Relaxed structures: BP

A uniaxial stress strained BP along [111]. Positive strain is tensile. The atoms and the rest of the lattice relaxed, so that the only stress is the imposed one.

BP (F-43m), -1.5% uniaxial strain along [111], relaxed in PBEsol (VASP):
{"group": "R3m", "cell": {"a": 3.202, "c": 7.714}, "sites": [["B", "3a", 0, 0, 0.9995], ["P", "3a", 0, 0, 0.2505]]}

BP (F-43m), -4.5% uniaxial strain along [111], relaxed in PBEsol (VASP):
{"group": "R3m", "cell": {"a": 3.213, "c": 7.479}, "sites": [["B", "3a", 0, 0, 0.002], ["P", "3a", 0, 0, 0.748]]}

BP (F-43m), -4.5% uniaxial strain along [111], other dimensions held, relaxed in PBEsol (VASP):
{"group": "R3m", "cell": {"a": 3.197, "c": 7.479}, "sites": [["B", "3a", 0, 0, 0.9982], ["P", "3a", 0, 0, 0.2518]]}
